Relaxed structures: InAl4P5

A uniaxial stress strained InAl4P5 along [0001]. Positive strain is tensile. Indices refer to the conventional cell of the ordered crystal (R3m). On the cubic axes of the simpler crystal in which Al and In aren't told apart, [0001] is of the type <111>. The atoms and the rest of the lattice relaxed, so that the only stress is the imposed one.

InAl4P5 (R3m), -0.5% uniaxial strain along [0001], relaxed in PBEsol (VASP):
{"group": "R3m", "cell": {"a": 3.929, "c": 47.872}, "sites": [["Al", "3a", 0, 0, 0.2009], ["Al", "3a", 0, 0, 0.5993], ["Al", "3a", 0, 0, 0.8025], ["Al", "3a", 0, 0, 0.9978], ["In", "3a", 0, 0, 0.3996], ["P", "3a", 0, 0, 0.1514], ["P", "3a", 0, 0, 0.3467], ["P", "3a", 0, 0, 0.5499], ["P", "3a", 0, 0, 0.7535], ["P", "3a", 0, 0, 0.9484]]}

InAl4P5 (R3m), +0.5% uniaxial strain along [0001], relaxed in PBEsol (VASP):
{"group": "R3m", "cell": {"a": 3.92, "c": 48.353}, "sites": [["Al", "3a", 0, 0, 0.2007], ["Al", "3a", 0, 0, 0.5992], ["Al", "3a", 0, 0, 0.8023], ["Al", "3a", 0, 0, 0.9977], ["In", "3a", 0, 0, 0.3994], ["P", "3a", 0, 0, 0.1516], ["P", "3a", 0, 0, 0.3468], ["P", "3a", 0, 0, 0.5501], ["P", "3a", 0, 0, 0.7536], ["P", "3a", 0, 0, 0.9485]]}

InAl4P5 (R3m), +1% uniaxial strain along [0001], relaxed in PBEsol (VASP):
{"group": "R3m", "cell": {"a": 3.916, "c": 48.593}, "sites": [["Al", "3a", 0, 0, 0.0024], ["Al", "3a", 0, 0, 0.1977], ["Al", "3a", 0, 0, 0.4009], ["Al", "3a", 0, 0, 0.7993], ["In", "3a", 0, 0, 0.6006], ["P", "3a", 0, 0, 0.0514], ["P", "3a", 0, 0, 0.2463], ["P", "3a", 0, 0, 0.4499], ["P", "3a", 0, 0, 0.6531], ["P", "3a", 0, 0, 0.8484]]}

InAl4P5 (R3m), +1% uniaxial strain along [0001], other dimensions held, relaxed in PBEsol (VASP):
{"group": "R3m", "cell": {"a": 3.924, "c": 48.593}, "sites": [["Al", "3a", 0, 0, 0.0023], ["Al", "3a", 0, 0, 0.1977], ["Al", "3a", 0, 0, 0.4008], ["Al", "3a", 0, 0, 0.7993], ["In", "3a", 0, 0, 0.6006], ["P", "3a", 0, 0, 0.0514], ["P", "3a", 0, 0, 0.2464], ["P", "3a", 0, 0, 0.4499], ["P", "3a", 0, 0, 0.6531], ["P", "3a", 0, 0, 0.8484]]}
